Hexagonal Ti6Ge2Ta from first principles

Ti6Ge2Ta was modelled from Ti6Ge2Si (P-62m) by replacing Si by Ta.

How was it computed?
Structure relaxed by r2SCAN in our DFT code. Relaxed separately: the hybrid HISS+SOC (our DFT code), PBEsol (our DFT code) and the machine-learned potential PET-MAD-S 1.6.

Computing times, on virtual CPUs of a shared AMD EPYC server
Method | k-points | One run
r2SCAN (our DFT code) | 5×5×9 | 94 s on 1 CPU
PBEsol (our DFT code) | 5×5×9 | 36 s on 1 CPU
SCAN (VASP) | 5×5×9 | not given
r2SCAN-L (VASP) | 5×5×9 | not given
HISS+SOC (our DFT code) | 5×5×9 | 7.2 min on 16 CPUs
PET-MAD-S 1.6 | n/a | under 1 s on 1 CPU
One run is the wall time to compute the 9-atom cell from scratch, at fixed geometry with those k-points, plus any analysis of its bands, orbitals and charges, which differs between methods.

HISS+SOC tends to make a metal's bands too wide and its moments too large, so a GGA is often nearer to measurement. HISS is a doubly range-separated hybrid on PBE, with exact exchange only at middle range. The density of states is a broadened average over interpolated bands, and can be 20% or more from the value at the Fermi level itself.

Where are the atoms?
data_Ti6Ge2Ta
_symmetry_space_group_name_H-M 'P-62m'
_symmetry_Int_Tables_number 189
_cell_length_a 6.949
_cell_length_b 6.949
_cell_length_c 3.661
_cell_angle_alpha 90
_cell_angle_beta 90
_cell_angle_gamma 120
loop_
_atom_site_label
_atom_site_fract_x
_atom_site_fract_y
_atom_site_fract_z
Ta1 0 0 0.5
Ti1 0 0.744 0
Ti2 0 0.4158 0.5
Ge1 0.3333 0.6667 0

What is known of its stability?
At 0 K, PBEsol finds no imaginary vibration at the zone centre.

What does the calculation predict?
Property | r2SCAN | HISS+SOC | PBEsol | PET-MAD-S 1.6
Formation energy (eV/atom) | −0.302 | n/a | −0.311 | −0.346
Volume per atom (Å³) | 17.01 | 16.84 | 16.53 | 16.95
Bulk modulus (GPa) | 126 | n/a | 129 | 119
Density of states at E_F (states/eV per atom) | 0.76 | 0.51 | 0.91 | n/a
Shear modulus (GPa) | 58 | n/a | 54 | 55
Debye temperature from elasticity (K) | 381 | n/a | 367 | 370
Highest phonon at Γ (cm⁻¹) | n/a | n/a | 288 | 289

It has no band gap in r2SCAN, and the states at the Fermi level are mainly Ti d. It has none in HISS+SOC either.